Orthorhombic HfSi3C2Ge2 from first principles

This crystal was derived from SnSi3C2Ge2 (Pmm2; itself made from SiGe by substitution) by replacing Sn by Hf.

Method
We optimised the atoms and lattice with plane-wave PBEsol in VASP, keeping the symmetry. For comparison we relaxed it with the machine-learned potential PET-MAD-S 1.6.

Computing times, on virtual CPUs of a shared server
Method | k-points | One run
PBEsol (VASP) | 11×9×3 | 2.5 min on 1 CPU
r2SCAN (VASP) | 11×9×3 | 6.8 min on 1 CPU
PET-MAD-S 1.6 | n/a | under 1 s on 1 CPU
One run is the wall time to compute the 8-atom cell from scratch, at fixed geometry with those k-points, plus any analysis of its bands, orbitals and charges, which differs between methods.

A machine-learned potential finds that this structure, once disturbed, distorts and gains at least 35 meV per atom. The density of states is a broadened average over interpolated bands, and can be 20% or more from the value at the Fermi level itself. The formation energy's elemental references include diamond-cubic C.

Structure
The crystal is orthorhombic (Pmm2). Its primitive cell in POSCAR format:
HfSi3C2Ge2
1.0
0 0 3.114
3.4666 0 0
0 11.7094 0
C Si Ge Hf
2 3 2 1
Direct
0 0.5 0.152
0 0.5 0.6106
0.5 0.5 0.2338
0 0 0.5329
0.5 0.5 0.7055
0.5 0 0.3753
0.5 0 0.846
0 0 0.0438

Properties
Property | Method and value
Formation energy (eV/atom) | PBEsol gives 0.152, PET-MAD-S 1.6 gives 0.138
Volume per atom (Å³) | PBEsol gives 15.80, PET-MAD-S 1.6 gives 16.00
Bulk modulus (GPa) | PET-MAD-S 1.6 gives 117
Density of states at E_F (states/eV per atom) | PBEsol gives 0.33

It has no band gap in PBEsol. The tight-binding model GFN1-xTB has no result, as it failed a test of convergence.

Stability
At 0 K, PET-MAD-S 1.6 finds a vibration that is very soft or unstable. In PBEsol it is unstable against its elements.